Relaxed structures: VSnS4

In VSnS4, every S atom was replaced by Se or Te. Each began in the structure of VSnS4, and the atoms and the lattice relaxed within its symmetry.

VSnTe4 (P-3m1), spin-polarized, unstable to distortion according to a learned potential, relaxed in PBE+D3(BJ) (GPAW):
{"group": "P-3m1", "cell": {"a": 3.957, "c": 12.143}, "sites": [["Sn", "1b", 0, 0, 0.5], ["Te", "2d", "1/3", "2/3", 0.1237], ["Te", "2d", "1/3", "2/3", 0.6503], ["V", "1a", 0, 0, 0]]}

VSnSe4 (P-3m1), held on the lattice of VSnS4, spin-polarized, relaxed in PBE+D3(BJ) (GPAW):
{"group": "P-3m1", "cell": {"a": 3.476, "c": 11.243}, "sites": [["Se", "2d", "1/3", "2/3", 0.1311], ["Se", "2d", "1/3", "2/3", 0.6507], ["Sn", "1b", 0, 0, 0.5], ["V", "1a", 0, 0, 0]]}
